Relaxed structures: Ga6PSb5

One point defect at a time was put into Ga6PSb5: Ga vacancy (site 4 of 6); Ga vacancy (site 6 of 6); Sb interstitial. The perfect cell has 36 atoms. Its lattice was held, and the atoms relaxed.

Ga6PSb5 (P3m1), relaxed in r2SCAN+D3(BJ):
{"group": "P3m1", "cell": {"a": 4.223, "c": 20.922}, "sites": [["Ga", "1b", "1/3", "2/3", 0.16], ["Ga", "1b", "1/3", "2/3", 0.5017], ["Ga", "1b", "1/3", "2/3", 0.8439], ["Ga", "1c", "2/3", "1/3", 0.3308], ["Ga", "1c", "2/3", "1/3", 0.6725], ["Ga", "1c", "2/3", "1/3", 0.9887], ["P", "1c", "2/3", "1/3", 0.8754], ["Sb", "1b", "1/3", "2/3", 0.0341], ["Sb", "1b", "1/3", "2/3", 0.3754], ["Sb", "1b", "1/3", "2/3", 0.7168], ["Sb", "1c", "2/3", "1/3", 0.2046], ["Sb", "1c", "2/3", "1/3", 0.5462]]}

A neutral Ga vacancy (site 4 of 6) in Ga6PSb5 (P3m1), 36-atom cell, relaxed in r2SCAN:
{"group": "P31m", "cell": {"a": 7.355, "c": 21.026}, "sites": [["Ga", "1a", 0, 0, 0.3309], ["Ga", "1a", 0, 0, 0.9882], ["Ga", "2b", "1/3", "2/3", 0.333], ["Ga", "2b", "1/3", "2/3", 0.6768], ["Ga", "2b", "1/3", "2/3", 0.9854], ["Ga", "3c", 0, 0.3229, 0.5052], ["Ga", "3c", 0, 0.3302, 0.8384], ["Ga", "3c", 0, 0.3347, 0.1598], ["P", "1a", 0, 0, 0.8758], ["P", "2b", "1/3", "2/3", 0.8722], ["Sb", "1a", 0, 0, 0.204], ["Sb", "1a", 0, 0, 0.56], ["Sb", "2b", "1/3", "2/3", 0.2056], ["Sb", "2b", "1/3", "2/3", 0.5483], ["Sb", "3c", 0, 0.2897, 0.7113], ["Sb", "3c", 0, 0.3314, 0.3774], ["Sb", "3c", 0, 0.3349, 0.0332]]}

A neutral Ga vacancy (site 4 of 6) in Ga6PSb5 (P3m1), 36-atom cell, relaxed in PBEsol:
{"group": "P31m", "cell": {"a": 7.325, "c": 20.962}, "sites": [["Ga", "1a", 0, 0, 0.3302], ["Ga", "1a", 0, 0, 0.9877], ["Ga", "2b", "1/3", "2/3", 0.334], ["Ga", "2b", "1/3", "2/3", 0.678], ["Ga", "2b", "1/3", "2/3", 0.9836], ["Ga", "3c", 0, 0.3198, 0.5066], ["Ga", "3c", 0, 0.329, 0.8379], ["Ga", "3c", 0, 0.3357, 0.1593], ["P", "1a", 0, 0, 0.8747], ["P", "2b", "1/3", "2/3", 0.8699], ["Sb", "1a", 0, 0, 0.2031], ["Sb", "1a", 0, 0, 0.5659], ["Sb", "2b", "1/3", "2/3", 0.2062], ["Sb", "2b", "1/3", "2/3", 0.5493], ["Sb", "3c", 0, 0.2817, 0.71], ["Sb", "3c", 0, 0.3298, 0.3786], ["Sb", "3c", 0, 0.3358, 0.0323]]}

A neutral Ga vacancy (site 4 of 6) in Ga6PSb5 (P3m1), 36-atom cell, relaxed in r2SCAN+D3(BJ):
{"group": "P31m", "cell": {"a": 7.314, "c": 20.922}, "sites": [["Ga", "1a", 0, 0, 0.3306], ["Ga", "1a", 0, 0, 0.9883], ["Ga", "2b", "1/3", "2/3", 0.3334], ["Ga", "2b", "1/3", "2/3", 0.6769], ["Ga", "2b", "1/3", "2/3", 0.985], ["Ga", "3c", 0, 0.3219, 0.5055], ["Ga", "3c", 0, 0.3299, 0.8381], ["Ga", "3c", 0, 0.3351, 0.1598], ["P", "1a", 0, 0, 0.8757], ["P", "2b", "1/3", "2/3", 0.8717], ["Sb", "1a", 0, 0, 0.2038], ["Sb", "1a", 0, 0, 0.5616], ["Sb", "2b", "1/3", "2/3", 0.206], ["Sb", "2b", "1/3", "2/3", 0.5484], ["Sb", "3c", 0, 0.2873, 0.7109], ["Sb", "3c", 0, 0.3309, 0.3777], ["Sb", "3c", 0, 0.3353, 0.0331]]}

A neutral Ga vacancy (site 6 of 6) in Ga6PSb5 (P3m1), 36-atom cell, relaxed in r2SCAN:
{"group": "P31m", "cell": {"a": 7.355, "c": 21.026}, "sites": [["Ga", "1a", 0, 0, 0.6725], ["Ga", "1a", 0, 0, 0.989], ["Ga", "2b", "1/3", "2/3", 0.3355], ["Ga", "2b", "1/3", "2/3", 0.6688], ["Ga", "2b", "1/3", "2/3", 0.991], ["Ga", "3c", 0, 0.3236, 0.1641], ["Ga", "3c", 0, 0.3293, 0.4957], ["Ga", "3c", 0, 0.3347, 0.8441], ["P", "1a", 0, 0, 0.875], ["P", "2b", "1/3", "2/3", 0.8766], ["Sb", "1a", 0, 0, 0.2185], ["Sb", "1a", 0, 0, 0.5464], ["Sb", "2b", "1/3", "2/3", 0.2072], ["Sb", "2b", "1/3", "2/3", 0.5416], ["Sb", "3c", 0, 0.2893, 0.3695], ["Sb", "3c", 0, 0.3313, 0.0366], ["Sb", "3c", 0, 0.3354, 0.7157]]}

A neutral Ga vacancy (site 6 of 6) in Ga6PSb5 (P3m1), 36-atom cell, relaxed in PBEsol:
{"group": "P31m", "cell": {"a": 7.325, "c": 20.962}, "sites": [["Ga", "1a", 0, 0, 0.6729], ["Ga", "1a", 0, 0, 0.9885], ["Ga", "2b", "1/3", "2/3", 0.3364], ["Ga", "2b", "1/3", "2/3", 0.6677], ["Ga", "2b", "1/3", "2/3", 0.9915], ["Ga", "3c", 0, 0.3208, 0.165], ["Ga", "3c", 0, 0.3277, 0.4944], ["Ga", "3c", 0, 0.3352, 0.8443], ["P", "1a", 0, 0, 0.8744], ["P", "2b", "1/3", "2/3", 0.8768], ["Sb", "1a", 0, 0, 0.2232], ["Sb", "1a", 0, 0, 0.5466], ["Sb", "2b", "1/3", "2/3", 0.2079], ["Sb", "2b", "1/3", "2/3", 0.5402], ["Sb", "3c", 0, 0.2811, 0.3679], ["Sb", "3c", 0, 0.3303, 0.0373], ["Sb", "3c", 0, 0.3363, 0.7155]]}

A neutral Ga vacancy (site 6 of 6) in Ga6PSb5 (P3m1), 36-atom cell, relaxed in r2SCAN+D3(BJ):
{"group": "P31m", "cell": {"a": 7.314, "c": 20.922}, "sites": [["Ga", "1a", 0, 0, 0.6727], ["Ga", "1a", 0, 0, 0.9888], ["Ga", "2b", "1/3", "2/3", 0.3358], ["Ga", "2b", "1/3", "2/3", 0.6685], ["Ga", "2b", "1/3", "2/3", 0.9911], ["Ga", "3c", 0, 0.3229, 0.1643], ["Ga", "3c", 0, 0.3288, 0.4953], ["Ga", "3c", 0, 0.3348, 0.8441], ["P", "1a", 0, 0, 0.8748], ["P", "2b", "1/3", "2/3", 0.8766], ["Sb", "1a", 0, 0, 0.2198], ["Sb", "1a", 0, 0, 0.5466], ["Sb", "2b", "1/3", "2/3", 0.2074], ["Sb", "2b", "1/3", "2/3", 0.5412], ["Sb", "3c", 0, 0.2868, 0.3691], ["Sb", "3c", 0, 0.331, 0.0369], ["Sb", "3c", 0, 0.3357, 0.7157]]}

A neutral Sb interstitial in Ga6PSb5 (P3m1), 36-atom cell, relaxed in r2SCAN:
37
Lattice="0 7.3547 0 6.3693 -3.6773 0 0 0 -21.0261" pbc="T T T"
Ga 4.218 2.221 -20.764
Ga 0.188 2.472 -20.834
Ga 1.96 6.069 -20.739
Ga 4.805 -1.072 -18.635
P 4.188 1.234 -18.615
P 0.737 2.809 -18.53
P 1.564 6.271 -18.404
Ga 2.038 1.08 -17.597
Ga 6.274 1.236 -17.553
Sb 3.326 4.488 -17.605
Sb 2.114 1.189 -14.97
Sb 6.343 1.218 -14.936
Sb 4.222 4.892 -14.9
Ga 0.012 2.442 -14.051
Ga 4.208 2.431 -14.009
Ga 2.095 6.112 -13.991
Sb 6.343 -1.27 -11.397
Sb 4.202 2.383 -11.365
Sb 2.067 6.088 -11.356
Ga 4.21 4.852 -10.508
Ga 2.075 1.179 -10.431
Ga 6.325 1.166 -10.436
Sb 4.213 4.856 -7.874
Sb 2.08 1.182 -7.791
Sb 6.327 1.175 -7.796
Ga 6.305 -1.287 -6.897
Ga 4.207 2.433 -6.904
Ga 2.107 6.067 -6.923
Sb 6.26 -1.298 -4.252
Sb 4.183 2.471 -4.253
Sb 2.116 6.057 -4.283
Ga 2.061 1.173 -3.453
Ga 6.316 1.191 -3.467
Ga 4.179 4.869 -3.137
Sb 2.125 1.085 -0.822
Sb 6.336 1.162 -0.844
Sb 4.232 4.812 -0.364

A neutral Sb interstitial in Ga6PSb5 (P3m1), 36-atom cell, relaxed in PBEsol:
37
Lattice="0 7.3247 0 6.3434 -3.6624 0 0 0 -20.9619" pbc="T T T"
Ga 0.211 2.47 -20.774
Ga 4.204 2.22 -20.696
Ga 1.969 6.036 -20.658
Ga 4.769 -1.099 -18.614
P 4.162 1.225 -18.558
P 0.751 2.796 -18.47
P 1.584 6.209 -18.325
Sb 3.289 4.379 -17.596
Ga 2.028 1.056 -17.525
Ga 6.24 1.208 -17.484
Sb 2.107 1.193 -14.915
Sb 6.317 1.219 -14.88
Sb 4.194 4.883 -14.9
Ga 0.001 2.432 -14.013
Ga 4.192 2.444 -13.971
Ga 2.09 6.092 -13.948
Sb 6.306 -1.264 -11.368
Sb 4.177 2.38 -11.336
Sb 2.052 6.066 -11.321
Ga 4.186 4.835 -10.475
Ga 2.059 1.181 -10.399
Ga 6.29 1.164 -10.405
Sb 4.2 4.842 -7.853
Sb 2.075 1.187 -7.764
Sb 6.3 1.177 -7.768
Ga 6.279 -1.275 -6.87
Ga 4.191 2.435 -6.874
Ga 2.103 6.048 -6.906
Sb 2.112 6.041 -4.274
Sb 6.225 -1.284 -4.232
Sb 4.163 2.48 -4.231
Ga 6.291 1.199 -3.459
Ga 2.049 1.177 -3.445
Ga 4.157 4.864 -3.107
Sb 2.132 1.069 -0.821
Sb 6.318 1.169 -0.84
Sb 4.231 4.798 -0.353

A neutral Sb interstitial in Ga6PSb5 (P3m1), 36-atom cell, relaxed in r2SCAN+D3(BJ):
37
Lattice="0 7.3145 0 6.3345 -3.6572 0 0 0 -20.9217" pbc="T T T"
Ga 4.19 2.212 -20.661
Ga 0.18 2.455 -20.729
Ga 1.942 6.038 -20.634
Ga 4.765 -1.067 -18.545
P 4.153 1.239 -18.521
P 0.729 2.799 -18.436
P 1.548 6.238 -18.312
Ga 2.013 1.075 -17.507
Ga 6.228 1.236 -17.464
Sb 3.306 4.438 -17.52
Sb 2.114 1.187 -14.897
Sb 6.321 1.215 -14.863
Sb 4.218 4.868 -14.84
Ga 0.026 2.433 -13.98
Ga 4.198 2.423 -13.941
Ga 2.101 6.08 -13.927
Sb 6.312 -1.264 -11.342
Sb 4.182 2.368 -11.311
Sb 2.06 6.054 -11.304
Ga 4.191 4.824 -10.459
Ga 2.067 1.171 -10.377
Ga 6.295 1.16 -10.384
Sb 6.293 1.168 -7.755
Sb 4.192 4.827 -7.84
Sb 2.07 1.174 -7.749
Ga 6.27 -1.282 -6.86
Ga 4.185 2.421 -6.866
Ga 2.1 6.03 -6.887
Sb 2.105 6.02 -4.26
Sb 6.218 -1.293 -4.228
Sb 4.157 2.461 -4.23
Ga 2.046 1.165 -3.437
Ga 6.278 1.184 -3.449
Ga 4.153 4.841 -3.107
Sb 2.11 1.078 -0.822
Sb 6.295 1.154 -0.841
Sb 4.202 4.787 -0.359
